Trigonal AgSnTeSe from first principles

The starting structure is that of AgSnSe2 (R-3m), with half of the Se replaced by Te in one ordered arrangement.

Method
The geometry is from PBE (VASP, 450 eV cutoff) under symmetry constraints. Values from the machine-learned potential MACE-MPA-0 follow a separate relaxation.

Computing times, on virtual CPUs of a shared server
Method | k-points | One run
PBE (VASP) | 10×10×10 | 3.5 min on 1 CPU
MACE-MPA-0 | n/a | under 1 s on 1 CPU
One run is the wall time to compute the 4-atom cell from scratch, at fixed geometry with those k-points, plus any analysis of its bands, orbitals and charges, which differs between methods.

The density of states is a broadened average over interpolated bands, and can be 20% or more from the value at the Fermi level itself. The Fermi velocity is from interpolated bands, which at times puts it 10 to 20% too low.

Structure
The crystal is trigonal (R3m). Its primitive cell in JSON:
{"lattice_angstrom": [[2.1006, 3.6383, 0.0], [-2.1006, 3.6383, 0.0], [0.0, -2.4255, 6.7712]], "species": ["Se", "Ag", "Sn", "Te"], "fractional": [[0.2536, 0.2536, 0.7608], [0.9957, 0.9957, 0.987], [0.5048, 0.5048, 0.5144], [0.7459, 0.7459, 0.2378]]}

Properties
Property | PBE | MACE-MPA-0
Formation energy (eV/atom) | −0.219 | −0.240
Volume per atom (Å³) | 25.87 | 26.10
Bulk modulus (GPa) | n/a | 48
Density of states at E_F (states/eV per atom) | 0.30 | n/a
Mean Fermi velocity (10⁵ m/s) | 7.8 | n/a

It has no band gap in PBE.

Stability
At 0 K, MACE-MPA-0 finds no imaginary vibration in a supercell of 16 atoms.